Li3AuF6 (R3)

Li3AuF6 was derived from Li3AgF6 (R3) by replacing Ag by Au.

Method
The geometry is from r2SCAN (VASP, 520 eV cutoff) under symmetry constraints. Values from PBEsol (VASP) and the machine-learned potential SevenNet-0 follow a separate relaxation.

Computing times, on virtual CPUs of a shared Intel Xeon server
Method | k-points | One run
r2SCAN (VASP) | 8×8×8 | 5.6 min on 4 CPUs
PBEsol (VASP) | 8×8×8 | 3.5 min on 2 CPUs
MVS (VASP) | 8×8×8 | 5 min on 4 CPUs
HSE06 (VASP) | 5×5×5 | 19 min on 16 CPUs
SevenNet-0 | n/a | under 1 s on 1 CPU
One run is the wall time to compute the 10-atom cell from scratch, at fixed geometry with those k-points, plus any analysis of its bands, orbitals and charges, which differs between methods.

The density of states is a broadened average over interpolated bands, and can be 20% or more from the value at the Fermi level itself. A review of the runs doubts the band gap, density of states and formation energy from r2SCAN (VASP), PBEsol (VASP), MVS (VASP) and HSE06 (VASP), as a missing or small moment may come from starting with too little spin, or none.

Structure
The crystal is trigonal (R3). Its primitive cell in POSCAR format:
Li3AuF6
1.0
2.562 1.4792 4.6315
-2.562 1.4792 4.6315
0 -2.9583 4.6315
Li F Au
3 6 1
Direct
0.0012 0.0012 0.0012
0.798 0.798 0.798
0.5061 0.5061 0.5061
0.0833 0.7242 0.3947
0.7242 0.3947 0.0833
0.3947 0.0833 0.7242
0.2061 0.6057 0.878
0.6057 0.878 0.2061
0.878 0.2061 0.6057
0.3026 0.3026 0.3026

Stability
At 0 K, SevenNet-0 finds it unstable, with imaginary vibration at the zone centre (down to 195i cm⁻¹).

Properties
Property | Method and value
Formation energy (eV/atom) | r2SCAN gives −2.261, PBEsol gives −2.073, SevenNet-0 gives −2.114
Volume per atom (Å³) | r2SCAN gives 10.53, PBEsol gives 10.70, SevenNet-0 gives 11.39
Density of states at E_F (states/eV per atom) | r2SCAN gives 1.03, PBEsol gives 1.03

It has no band gap in r2SCAN, and the states at the Fermi level are mainly Au d and F p.